Crystal record: W4S2Se3Te3 (P3m1)

This crystal was built from Mo4S2Se3Te3 (P3m1; itself made from MoTe2 by substitution) by replacing Mo by W.

We optimised the atoms and lattice with plane-wave r2SCAN+rVV10 in our DFT code, keeping the symmetry. We then ran the hybrid HSE06 (our DFT code) on the result. For comparison we relaxed it with rVV10 (our DFT code).

Computing times, on virtual CPUs of a shared Intel Xeon (Granite Rapids) server
Method | k-points | One run
r2SCAN+rVV10 (our DFT code) | 10×10×1 | 2.9 min on 2 CPUs
r2SCAN+rVV10 (VASP) | 10×10×1 | not given
rVV10 (our DFT code) | 10×10×1 | 1.8 min on 1 CPU
r2SCAN+rVV10+SOC (our DFT code) | 10×10×1 | 22 min on 2 CPUs
HSE06 (our DFT code) | 6×6×1 | 6.4 min on 4 CPUs
One run is the wall time to compute the 12-atom cell from scratch, at fixed geometry with those k-points, plus any analysis of its bands, orbitals and charges, which differs between methods.

Spin-orbit coupling is left out of the properties listed below, though the crystal holds Te and W. The formation energy's elemental references include the S8 molecule.

data_W4S2Se3Te3
_symmetry_space_group_name_H-M 'P3m1'
_symmetry_Int_Tables_number 156
_cell_length_a 3.348
_cell_length_b 3.348
_cell_length_c 26.815
_cell_angle_alpha 90
_cell_angle_beta 90
_cell_angle_gamma 120
loop_
_atom_site_label
_atom_site_fract_x
_atom_site_fract_y
_atom_site_fract_z
S1 0 0 0.9296
S2 0 0 0.3156
Se1 0.3333 0.6667 0.6911
Se2 0 0 0.812
Se3 0.3333 0.6667 0.5682
W1 0.3333 0.6667 0.8739
W2 0 0 0.6296
W3 0.3333 0.6667 0.3706
W4 0 0 0.1226
Te1 0.3333 0.6667 0.1927
Te2 0 0 0.4413
Te3 0.3333 0.6667 0.0526

Property | r2SCAN+rVV10 | HSE06 | rVV10
Band gap (eV) | 0.05 | 0.28 | 0.02
Formation energy (eV/atom) | −0.455 | n/a | −0.337
Volume per atom (Å³) | 21.69 | n/a | 22.43
Bulk modulus (GPa) | n/a | n/a | 48
Shear modulus (GPa) | n/a | n/a | 31
Highest TO phonon at Γ (cm⁻¹) | 403 | n/a | 376

The r2SCAN+rVV10 gap is so narrow that the bands may be crossed or inverted.

At 0 K, r2SCAN+rVV10 finds no imaginary vibration at the zone centre.